Crystal record: Ti2MnCo3 (Pmma)

The starting structure is that of NiTi (P-1), with Ni replaced by Co, and the Ti on one of its sites replaced by Mn.

VASP relaxed the atoms and the lattice in PBE, with PBE PAW potentials (Ti_pv, Mn_pv, Co), a 520 eV cutoff, Gaussian smearing of 0.1 eV and 9×7×2 k-points along the computed cell's own vectors. The spins are collinear and spin–orbit coupling is left out, so no moment has an orbital part. An atom's moment is the part within a sphere round it, so the atoms' moments needn't add up to the cell's. In a test, such moments on V to Ni lay typically 0.2 to 0.4 μB from measured ordered moments. In a test, a search of spin orders like the one below ended with antiparallel spins for three in four known antiferromagnets, and with parallel ones for seven in eight ferromagnets.

Computing times, on virtual CPUs of a shared server
Method | k-points | Work | Runs | Total CPU time
PBE (VASP) | 9×7×2 | 1 cell of 12 atoms, relaxed | 7 | 12 h
A total includes any relaxation, mostly from another method's geometry, and further runs for band edges, spin states, other properties or references, whose cells and meshes can differ.

The atoms moved far, or the cell changed much in shape, as it relaxed. So its bonds may not be those of the starting structure. The PBE formation energy is against the pure elements, each relaxed by the same method, and has no fitted corrections. In a test on known compounds, such values lay typically 0.05 eV per atom from measured enthalpies, and over 0.18 in one case of ten. It doesn't show whether the crystal is stable against other compounds.

The crystal is orthorhombic, Pmma (No. 51), with a = 4.143 Å, b = 2.971 Å, c = 12.470 Å. These and the sites are of the conventional cell, and the computed one has 12 atoms.

Element | Site | Position | Spin moment in PBE (μB)
Ti | 2f | 1/4, 1/2, 0.0855 | −0.11
Ti | 2f | 1/4, 1/2, 0.7405 | −0.25
Mn | 2f | 1/4, 1/2, 0.4190 | 3.23
Co | 2e | 3/4, 0, 0.0864 | 0.88
Co | 2e | 1/4, 0, 0.5808 | 1.21
Co | 2e | 1/4, 0, 0.2509 | 1.01

Property | Method and value
Net spin moment of the 12-atom cell | PBE gives 11.76 μB
Formation energy | PBE gives −0.299 eV/atom
Volume | PBE gives 12.79 Å³ per atom

In PBE the state given has parallel spins, and no gap or one of under 0.1 eV. Its spins started with sizes of 4 μB on Mn and 2.5 μB on Co. The crystal was first relaxed from a start with parallel spins, and two other patterns of signs were then tried at that geometry. The first state is the one given. The nearest other had antiparallel spins that cancel, and lay 12 meV per atom of Co or Mn above it. An order that wasn't tried may lie lower. The relaxation kept the symmetry of the atoms and their starting spins. Any distortions of under 0.02 Å were then averaged out. The crystal started in the space group P-1 and ended in Pmma.